Orthorhombic VRh2Pt from first principles

The starting structure is a calculated one from the Open Quantum Materials Database.

Method
The geometry is from r2SCAN (500 eV cutoff) under symmetry constraints. Values from the hybrid HSE06 and PBEsol follow a separate relaxation.

Computing times, on virtual CPUs of a shared AMD EPYC server
Method | k-points | One run
r2SCAN | 9×8×8 | 2.3 min on 1 CPU
PBEsol | 9×8×8 | 97 s on 1 CPU
r2SCAN+D3(BJ)-ATM+SOC | 9×8×8 | 3.5 min on 2 CPUs
HSE06 | 7×7×7 | 83 s on 6 CPUs
One run is the wall time to compute the 8-atom cell from scratch, at fixed geometry with those k-points, plus any analysis of its bands, orbitals and charges, which differs between methods.

The resistivity is only the part that phonons cause in a perfect, ordered crystal, by the Boltzmann equation with harmonic phonons and no thermal expansion. In tests, half of 74 compounds measured 1.1 to 2 times r2SCAN's value, or 1.2 to 2.1 times PBEsol's, in part from their defects. A quarter measured more, carbides often several times as much, and a few about a third less than was computed. Spin-orbit coupling is left out, and can matter with Pt: in tests with Ta, W, Re, Ir and Pt, leaving it out put the resistivity 4 to 36% low. The mean over directions is the inverse of the mean conductivity, and is near a polycrystal's value. HSE06 tends to make a metal's bands too wide and its moments too large, so a GGA is often nearer to measurement.

Structure
The crystal is orthorhombic (Ama2). Its primitive cell in extended XYZ format, in Å:
8
Lattice="4.3158 0 0 0 4.7148 2.7118 0 -4.7148 2.7118" pbc="T T T"
V 3.237 -3.126 2.71
V 1.079 3.126 2.71
Rh 3.237 1.585 2.757
Rh 1.079 -1.585 2.757
Rh 3.237 -0.782 4.095
Rh 1.079 0.782 4.095
Pt 3.237 -0.809 1.363
Pt 1.079 0.809 1.363

Properties
Formation energy (eV/atom): r2SCAN gives −0.467, HSE06 gives −0.516, PBEsol gives −0.455
Volume per atom (Å³): r2SCAN gives 13.80, HSE06 gives 13.57, PBEsol gives 13.58
Resistivity from phonons at 300 K (mean over directions), in μΩ cm: r2SCAN gives 31.3, PBEsol gives 27.6
Bulk modulus (GPa): PBEsol gives 287

It has no band gap in r2SCAN, and the states at the Fermi level are mainly Rh d and V d. It has none in HSE06 either.

Stability
At 0 K, r2SCAN finds no imaginary vibration in a supercell of 96 atoms.